Computed properties of Sc2ZnSn (P4/mmm)

This crystal was derived from Sc2ZnPb (P4/mmm; itself made from TiAl by substitution) by replacing Pb by Sn.

PBEsol: plane-wave DFT (VASP), gave the structure
SevenNet-l3i5: machine-learned potential, relaxed for itself
PBE: plane-wave DFT (GPAW), relaxed for itself

Computing times, on virtual CPUs of a shared server
Method | k-points | One run
PBEsol (VASP) | 10×10×5 | not given
PBE (GPAW) | 10×10×5 | 4.2 min on 2 CPUs
r2SCAN (GPAW) | 10×10×5 | 6.9 min on 2 CPUs
SevenNet-l3i5 | n/a | under 1 s on 1 CPU
One run is the wall time to compute the 4-atom cell from scratch, at fixed geometry with those k-points, plus any analysis of its bands, orbitals and charges, which differs between methods.

The density of states is a broadened average over interpolated bands, and can be 20% or more from the value at the Fermi level itself. The Fermi velocity is from interpolated bands, which at times puts it 10 to 20% too low.

The crystal is tetragonal (P4/mmm). Its primitive cell in JSON:
{"lattice_angstrom": [[3.4302, 0.0, 0.0], [0.0, 0.0, -3.4302], [0.0, 6.7528, 0.0]], "species": ["Sc", "Sc", "Zn", "Sn"], "fractional": [[0.0, 0.0, 0.7681], [0.0, 0.0, 0.2319], [0.5, 0.5, 0.0], [0.5, 0.5, 0.5]]}

Property | PBEsol | SevenNet-l3i5 | PBE
Formation energy (eV/atom) | −0.502 | −0.485 | −0.455
Volume per atom (Å³) | 19.86 | 20.81 | 20.70
Bulk modulus (GPa) | n/a | 66 | n/a
Density of states at E_F (states/eV per atom) | 0.57 | n/a | 0.62
Highest phonon at Γ (cm⁻¹) | 228 | 155 | n/a
Mean Fermi velocity (10⁵ m/s) | 3.1 | n/a | 3.2

It has no band gap in PBEsol, and the states at the Fermi level are mainly Sc d.

At 0 K, PBEsol finds no imaginary vibration at the zone centre.